Computed properties of Zr4Nb4Al3Ga (Amm2)

Zr4Nb4Al3Ga was modelled from ZrNbGa (I4/mmm) by replacing 75% of the Ga by Al in an ordered pattern.

Method
The DFT code relaxed the cell in r2SCAN, with the DFT code's soft PAW datasets, plane waves to 500 eV, Gaussian smearing of 0.1 eV. A copy was also relaxed with the hybrid HSE12s, PBEsol and the machine-learned potential PET-MAD-S 1.6.

Computing times, on virtual CPUs of a shared AMD EPYC server
Method | k-points | One run
r2SCAN | 6×6×6 | 2 min on 1 CPU
PBEsol | 6×6×6 | 86 s on 1 CPU
HSE12s | 6×6×6 | 94 s on 8 CPUs
PET-MAD-S 1.6 | n/a | under 1 s on 1 CPU
One run is the wall time to compute the 12-atom cell from scratch, at fixed geometry with those k-points, plus any analysis of its bands, orbitals and charges, which differs between methods.

HSE12s tends to make a metal's bands too wide and its moments too large, so a GGA is often nearer to measurement. HSE12s is a refit of the screened hybrid HSE06, with more exact exchange of half the range. The density of states is a broadened average over interpolated bands, and can be 20% or more from the value at the Fermi level itself.

Properties
Formation energy (eV/atom): r2SCAN gives −0.385, PBEsol gives −0.334, PET-MAD-S 1.6 gives −0.382
Volume per atom (Å³): r2SCAN gives 19.31, HSE12s gives 19.18, PBEsol gives 18.82, PET-MAD-S 1.6 gives 19.65
Density of states within 0.4 eV of E_F (states/eV per atom): r2SCAN gives 0.77, HSE12s gives 0.69, PBEsol gives 0.81

It has no band gap in r2SCAN, and the states at the Fermi level are mainly Zr d and Nb d. It has none in HSE12s either.

Stability
At 0 K, r2SCAN finds no imaginary vibration at the zone centre, though PBEsol finds a vibration that is very soft or unstable.

Structure
The crystal is orthorhombic, Amm2 (No. 38), with a = 5.491 Å, b = 5.490 Å, c = 15.374 Å. Its sites are Al 2a (0, 0, 0.3674), 2b (1/2, 0, 0.8672), 2b (1/2, 0, 0.1331); Ga 2a (0, 0, 0.6331); Zr 2a (0, 0, 0.1782), 2b (1/2, 0, 0.6782), 2b (1/2, 0, 0.3212), 2a (0, 0, 0.8207); Nb 8f (0.250, 0.250, 0.0002).